Relaxed structures: MgY2Rh

In MgY2Rh, one Mg atom in 8 was replaced by Ca, Cu or In. All runs used one cell of 32 atoms, in which the atoms and the lattice relaxed.

MgY2Rh (P4/mmm), relaxed in r2SCAN:
{"group": "P4/mmm", "cell": {"a": 3.482, "c": 7.941}, "sites": [["Mg", "1c", 0.5, 0.5, 0], ["Rh", "1d", 0.5, 0.5, 0.5], ["Y", "2g", 0, 0, 0.2925]]}

MgY2Rh (P4/mmm), relaxed in PBEsol:
{"group": "P4/mmm", "cell": {"a": 3.436, "c": 7.926}, "sites": [["Mg", "1c", 0.5, 0.5, 0], ["Rh", "1d", 0.5, 0.5, 0.5], ["Y", "2g", 0, 0, 0.2939]]}

MgY2Rh (P4/mmm), relaxed in HSE06:
{"group": "P4/mmm", "cell": {"a": 3.473, "c": 7.96}, "sites": [["Mg", "1c", 0.5, 0.5, 0], ["Rh", "1d", 0.5, 0.5, 0.5], ["Y", "2g", 0, 0, 0.2925]]}

MgY2Rh (P4/mmm), relaxed in HSEsol:
{"group": "P4/mmm", "cell": {"a": 3.436, "c": 7.931}, "sites": [["Mg", "1c", 0.5, 0.5, 0], ["Rh", "1d", 0.5, 0.5, 0.5], ["Y", "2g", 0, 0, 0.2935]]}

Ca substituting for Mg in MgY2Rh (P4/mmm), 1 in 8, relaxed in r2SCAN:
{"group": "I4/mmm", "cell": {"a": 9.758, "c": 16.688}, "sites": [["Ca", "2a", 0, 0, 0], ["Mg", "2b", 0, 0, 0.5], ["Mg", "4c", 0, 0.5, 0], ["Mg", "8h", 0.2454, 0.2454, 0.5], ["Rh", "4d", 0, 0.5, 0.25], ["Rh", "4e", 0, 0, 0.2477], ["Rh", "8f", 0.25, 0.25, 0.25], ["Y", "16n", 0, 0.2482, 0.3512], ["Y", "16n", 0, 0.2546, 0.1526]]}

Ca substituting for Mg in MgY2Rh (P4/mmm), 1 in 8, relaxed in PBEsol:
{"group": "I4/mmm", "cell": {"a": 9.642, "c": 16.557}, "sites": [["Ca", "2a", 0, 0, 0], ["Mg", "2b", 0, 0, 0.5], ["Mg", "4c", 0, 0.5, 0], ["Mg", "8h", 0.2452, 0.2452, 0.5], ["Rh", "4d", 0, 0.5, 0.25], ["Rh", "4e", 0, 0, 0.2479], ["Rh", "8f", 0.25, 0.25, 0.25], ["Y", "16n", 0, 0.2483, 0.3509], ["Y", "16n", 0, 0.2543, 0.1525]]}

Ca substituting for Mg in MgY2Rh (P4/mmm), 1 in 8, relaxed in HSE06:
{"group": "I4/mmm", "cell": {"a": 9.731, "c": 16.788}, "sites": [["Ca", "2a", 0, 0, 0], ["Mg", "2b", 0, 0, 0.5], ["Mg", "4c", 0, 0.5, 0], ["Mg", "8h", 0.2451, 0.2451, 0.5], ["Rh", "4d", 0, 0.5, 0.25], ["Rh", "4e", 0, 0, 0.2488], ["Rh", "8f", 0.25, 0.25, 0.25], ["Y", "16n", 0, 0.2485, 0.3512], ["Y", "16n", 0, 0.2544, 0.1534]]}

Ca substituting for Mg in MgY2Rh (P4/mmm), 1 in 8, relaxed in HSEsol:
{"group": "I4/mmm", "cell": {"a": 9.601, "c": 16.822}, "sites": [["Ca", "2a", 0, 0, 0], ["Mg", "2b", 0, 0, 0.5], ["Mg", "4c", 0, 0.5, 0], ["Mg", "8h", 0.2441, 0.2441, 0.5], ["Rh", "4d", 0, 0.5, 0.25], ["Rh", "4e", 0, 0, 0.2487], ["Rh", "8f", 0.25, 0.25, 0.25], ["Y", "16n", 0, 0.2486, 0.3504], ["Y", "16n", 0, 0.2542, 0.1539]]}

Cu substituting for Mg in MgY2Rh (P4/mmm), 1 in 8, relaxed in r2SCAN:
{"group": "I4/mmm", "cell": {"a": 9.959, "c": 15.052}, "sites": [["Cu", "2a", 0, 0, 0], ["Mg", "2b", 0, 0, 0.5], ["Mg", "4c", 0, 0.5, 0], ["Mg", "8h", 0.2402, 0.2402, 0.5], ["Rh", "4d", 0, 0.5, 0.25], ["Rh", "4e", 0, 0, 0.2465], ["Rh", "8f", 0.25, 0.25, 0.25], ["Y", "16n", 0, 0.2421, 0.1338], ["Y", "16n", 0, 0.2535, 0.3513]]}

Cu substituting for Mg in MgY2Rh (P4/mmm), 1 in 8, relaxed in PBEsol:
{"group": "I4/mmm", "cell": {"a": 9.878, "c": 14.793}, "sites": [["Cu", "2a", 0, 0, 0], ["Mg", "2b", 0, 0, 0.5], ["Mg", "4c", 0, 0.5, 0], ["Mg", "8h", 0.2416, 0.2416, 0.5], ["Rh", "4d", 0, 0.5, 0.25], ["Rh", "4e", 0, 0, 0.2474], ["Rh", "8f", 0.25, 0.25, 0.25], ["Y", "16n", 0, 0.2422, 0.1345], ["Y", "16n", 0, 0.2533, 0.3524]]}

Cu substituting for Mg in MgY2Rh (P4/mmm), 1 in 8, relaxed in HSE06:
{"group": "I4/mmm", "cell": {"a": 9.907, "c": 15.246}, "sites": [["Cu", "2a", 0, 0, 0], ["Mg", "2b", 0, 0, 0.5], ["Mg", "4c", 0, 0.5, 0], ["Mg", "8h", 0.2408, 0.2408, 0.5], ["Rh", "4d", 0, 0.5, 0.25], ["Rh", "4e", 0, 0, 0.2461], ["Rh", "8f", 0.25, 0.25, 0.25], ["Y", "16n", 0, 0.2434, 0.1351], ["Y", "16n", 0, 0.2532, 0.3507]]}

Cu substituting for Mg in MgY2Rh (P4/mmm), 1 in 8, relaxed in HSEsol:
{"group": "I4/mmm", "cell": {"a": 9.82, "c": 15.083}, "sites": [["Cu", "2a", 0, 0, 0], ["Mg", "2b", 0, 0, 0.5], ["Mg", "4c", 0, 0.5, 0], ["Mg", "8h", 0.2407, 0.2407, 0.5], ["Rh", "4d", 0, 0.5, 0.25], ["Rh", "4e", 0, 0, 0.2461], ["Rh", "8f", 0.25, 0.25, 0.25], ["Y", "16n", 0, 0.243, 0.1349], ["Y", "16n", 0, 0.2532, 0.3505]]}

In substituting for Mg in MgY2Rh (P4/mmm), 1 in 8, relaxed in r2SCAN:
{"group": "I4/mmm", "cell": {"a": 9.904, "c": 15.518}, "sites": [["In", "2a", 0, 0, 0], ["Mg", "2b", 0, 0, 0.5], ["Mg", "4c", 0, 0.5, 0], ["Mg", "8h", 0.249, 0.249, 0.5], ["Rh", "4d", 0, 0.5, 0.25], ["Rh", "4e", 0, 0, 0.2533], ["Rh", "8f", 0.25, 0.25, 0.25], ["Y", "16n", 0, 0.2487, 0.1439], ["Y", "16n", 0, 0.251, 0.3554]]}

In substituting for Mg in MgY2Rh (P4/mmm), 1 in 8, relaxed in PBEsol:
{"group": "I4/mmm", "cell": {"a": 9.734, "c": 15.65}, "sites": [["In", "2a", 0, 0, 0], ["Mg", "2b", 0, 0, 0.5], ["Mg", "4c", 0, 0.5, 0], ["Mg", "8h", 0.2499, 0.2499, 0], ["Rh", "4d", 0, 0.5, 0.25], ["Rh", "4e", 0, 0, 0.2539], ["Rh", "8f", 0.25, 0.25, 0.25], ["Y", "16n", 0, 0.2481, 0.1453], ["Y", "16n", 0, 0.2513, 0.3541]]}

In substituting for Mg in MgY2Rh (P4/mmm), 1 in 8, relaxed in HSE06:
{"group": "I4/mmm", "cell": {"a": 9.878, "c": 15.563}, "sites": [["In", "2a", 0, 0, 0], ["Mg", "2b", 0, 0, 0.5], ["Mg", "4c", 0, 0.5, 0], ["Mg", "8h", 0.249, 0.249, 0.5], ["Rh", "4d", 0, 0.5, 0.25], ["Rh", "4e", 0, 0, 0.2529], ["Rh", "8f", 0.25, 0.25, 0.25], ["Y", "16n", 0, 0.249, 0.1439], ["Y", "16n", 0, 0.251, 0.3554]]}

In substituting for Mg in MgY2Rh (P4/mmm), 1 in 8, relaxed in HSEsol:
{"group": "I4/mmm", "cell": {"a": 9.76, "c": 15.544}, "sites": [["In", "2a", 0, 0, 0], ["Mg", "2b", 0, 0, 0.5], ["Mg", "4c", 0, 0.5, 0], ["Mg", "8h", 0.2494, 0.2494, 0.5], ["Rh", "4d", 0, 0.5, 0.25], ["Rh", "4e", 0, 0, 0.2531], ["Rh", "8f", 0.25, 0.25, 0.25], ["Y", "16n", 0, 0.2486, 0.1444], ["Y", "16n", 0, 0.2512, 0.3547]]}
